Relaxed structures: GaAl2BP4

Biaxial strain was applied to GaAl2BP4 in the (0001) plane. Positive strain is tensile. Indices refer to the conventional cell of the ordered crystal (P3m1). The atoms and the rest of the lattice relaxed, so that the only stress is the imposed one.

GaAl2BP4 (P3m1), relaxed in PBEsol (Quantum ESPRESSO):
{"group": "P3m1", "cell": {"a": 3.68, "c": 12.338}, "sites": [["Al", "1a", 0, 0, 0.9997], ["Al", "1b", "1/3", "2/3", 0.2633], ["B", "1a", 0, 0, 0.5059], ["Ga", "1b", "1/3", "2/3", 0.7384], ["P", "1a", 0, 0, 0.1905], ["P", "1a", 0, 0, 0.6664], ["P", "1b", "1/3", "2/3", 0.4563], ["P", "1b", "1/3", "2/3", 0.9275]]}

GaAl2BP4 (P3m1), relaxed in optPBE-vdW (VASP):
{"group": "P3m1", "cell": {"a": 3.731, "c": 12.445}, "sites": [["Al", "1a", 0, 0, 0.9997], ["Al", "1b", "1/3", "2/3", 0.262], ["B", "1a", 0, 0, 0.5062], ["Ga", "1b", "1/3", "2/3", 0.7386], ["P", "1a", 0, 0, 0.1908], ["P", "1a", 0, 0, 0.6665], ["P", "1b", "1/3", "2/3", 0.4548], ["P", "1b", "1/3", "2/3", 0.9292]]}

GaAl2BP4 (P3m1), +0.5% biaxial strain in the (0001) plane, relaxed in PBEsol (Quantum ESPRESSO):
{"group": "P3m1", "cell": {"a": 3.698, "c": 12.314}, "sites": [["Al", "1a", 0, 0, 0.9994], ["Al", "1b", "1/3", "2/3", 0.2628], ["B", "1a", 0, 0, 0.5059], ["Ga", "1b", "1/3", "2/3", 0.7383], ["P", "1a", 0, 0, 0.1907], ["P", "1a", 0, 0, 0.6668], ["P", "1b", "1/3", "2/3", 0.4562], ["P", "1b", "1/3", "2/3", 0.9279]]}

GaAl2BP4 (P3m1), +0.5% biaxial strain in the (0001) plane, relaxed in optPBE-vdW (VASP):
{"group": "P3m1", "cell": {"a": 3.75, "c": 12.423}, "sites": [["Al", "1a", 0, 0, 0.9995], ["Al", "1b", "1/3", "2/3", 0.2616], ["B", "1a", 0, 0, 0.5063], ["Ga", "1b", "1/3", "2/3", 0.7385], ["P", "1a", 0, 0, 0.191], ["P", "1a", 0, 0, 0.6669], ["P", "1b", "1/3", "2/3", 0.4547], ["P", "1b", "1/3", "2/3", 0.9296]]}

GaAl2BP4 (P3m1), +0.5% biaxial strain in the (0001) plane, relaxed in r2SCAN (VASP):
{"group": "P3m1", "cell": {"a": 3.714, "c": 12.32}, "sites": [["Al", "1a", 0, 0, 0.9992], ["Al", "1b", "1/3", "2/3", 0.2617], ["B", "1a", 0, 0, 0.5065], ["Ga", "1b", "1/3", "2/3", 0.7385], ["P", "1a", 0, 0, 0.1908], ["P", "1a", 0, 0, 0.6676], ["P", "1b", "1/3", "2/3", 0.455], ["P", "1b", "1/3", "2/3", 0.9288]]}

GaAl2BP4 (P3m1), +1% biaxial strain in the (0001) plane, relaxed in PBEsol (Quantum ESPRESSO):
{"group": "P3m1", "cell": {"a": 3.716, "c": 12.29}, "sites": [["Al", "1a", 0, 0, 0.9992], ["Al", "1b", "1/3", "2/3", 0.2623], ["B", "1a", 0, 0, 0.5059], ["Ga", "1b", "1/3", "2/3", 0.7381], ["P", "1a", 0, 0, 0.1909], ["P", "1a", 0, 0, 0.6671], ["P", "1b", "1/3", "2/3", 0.4561], ["P", "1b", "1/3", "2/3", 0.9283]]}

GaAl2BP4 (P3m1), +1% biaxial strain in the (0001) plane, relaxed in optPBE-vdW (VASP):
{"group": "P3m1", "cell": {"a": 3.768, "c": 12.403}, "sites": [["Al", "1a", 0, 0, 0.9992], ["Al", "1b", "1/3", "2/3", 0.2611], ["B", "1a", 0, 0, 0.5063], ["Ga", "1b", "1/3", "2/3", 0.7383], ["P", "1a", 0, 0, 0.1912], ["P", "1a", 0, 0, 0.6672], ["P", "1b", "1/3", "2/3", 0.4546], ["P", "1b", "1/3", "2/3", 0.93]]}

GaAl2BP4 (P3m1), +1% biaxial strain in the (0001) plane, relaxed in r2SCAN (VASP):
{"group": "P3m1", "cell": {"a": 3.733, "c": 12.298}, "sites": [["Al", "1a", 0, 0, 0.999], ["Al", "1b", "1/3", "2/3", 0.2612], ["B", "1a", 0, 0, 0.5065], ["Ga", "1b", "1/3", "2/3", 0.7383], ["P", "1a", 0, 0, 0.191], ["P", "1a", 0, 0, 0.6679], ["P", "1b", "1/3", "2/3", 0.4549], ["P", "1b", "1/3", "2/3", 0.9292]]}

GaAl2BP4 (P3m1), +1.5% biaxial strain in the (0001) plane, relaxed in PBEsol (Quantum ESPRESSO):
{"group": "P3m1", "cell": {"a": 3.735, "c": 12.266}, "sites": [["Al", "1a", 0, 0, 0.9989], ["Al", "1b", "1/3", "2/3", 0.2618], ["B", "1a", 0, 0, 0.506], ["Ga", "1b", "1/3", "2/3", 0.7379], ["P", "1a", 0, 0, 0.1912], ["P", "1a", 0, 0, 0.6675], ["P", "1b", "1/3", "2/3", 0.456], ["P", "1b", "1/3", "2/3", 0.9288]]}

GaAl2BP4 (P3m1), +1.5% biaxial strain in the (0001) plane, relaxed in optPBE-vdW (VASP):
{"group": "P3m1", "cell": {"a": 3.787, "c": 12.382}, "sites": [["Al", "1a", 0, 0, 0.999], ["Al", "1b", "1/3", "2/3", 0.2607], ["B", "1a", 0, 0, 0.5064], ["Ga", "1b", "1/3", "2/3", 0.7382], ["P", "1a", 0, 0, 0.1914], ["P", "1a", 0, 0, 0.6675], ["P", "1b", "1/3", "2/3", 0.4545], ["P", "1b", "1/3", "2/3", 0.9304]]}

GaAl2BP4 (P3m1), +1.5% biaxial strain in the (0001) plane, relaxed in r2SCAN (VASP):
{"group": "P3m1", "cell": {"a": 3.751, "c": 12.277}, "sites": [["Al", "1a", 0, 0, 0.9987], ["Al", "1b", "1/3", "2/3", 0.2608], ["B", "1a", 0, 0, 0.5066], ["Ga", "1b", "1/3", "2/3", 0.7381], ["P", "1a", 0, 0, 0.1912], ["P", "1a", 0, 0, 0.6682], ["P", "1b", "1/3", "2/3", 0.4548], ["P", "1b", "1/3", "2/3", 0.9296]]}

GaAl2BP4 (P3m1), +1.5% biaxial strain in the (0001) plane, other dimensions held, relaxed in PBEsol (Quantum ESPRESSO):
{"group": "P3m1", "cell": {"a": 3.735, "c": 12.338}, "sites": [["Al", "1a", 0, 0, 0.999], ["Al", "1b", "1/3", "2/3", 0.2621], ["B", "1a", 0, 0, 0.5062], ["Ga", "1b", "1/3", "2/3", 0.738], ["P", "1a", 0, 0, 0.191], ["P", "1a", 0, 0, 0.6673], ["P", "1b", "1/3", "2/3", 0.456], ["P", "1b", "1/3", "2/3", 0.9285]]}

GaAl2BP4 (P3m1), +1.5% biaxial strain in the (0001) plane, other dimensions held, relaxed in optPBE-vdW (VASP):
{"group": "P3m1", "cell": {"a": 3.787, "c": 12.445}, "sites": [["Al", "1a", 0, 0, 0.9991], ["Al", "1b", "1/3", "2/3", 0.2609], ["B", "1a", 0, 0, 0.5066], ["Ga", "1b", "1/3", "2/3", 0.7382], ["P", "1a", 0, 0, 0.1913], ["P", "1a", 0, 0, 0.6673], ["P", "1b", "1/3", "2/3", 0.4546], ["P", "1b", "1/3", "2/3", 0.9301]]}

GaAl2BP4 (P3m1), +1.5% biaxial strain in the (0001) plane, other dimensions held, relaxed in r2SCAN (VASP):
{"group": "P3m1", "cell": {"a": 3.751, "c": 12.342}, "sites": [["Al", "1a", 0, 0, 0.9988], ["Al", "1b", "1/3", "2/3", 0.261], ["B", "1a", 0, 0, 0.5068], ["Ga", "1b", "1/3", "2/3", 0.7382], ["P", "1a", 0, 0, 0.191], ["P", "1a", 0, 0, 0.668], ["P", "1b", "1/3", "2/3", 0.4548], ["P", "1b", "1/3", "2/3", 0.9293]]}
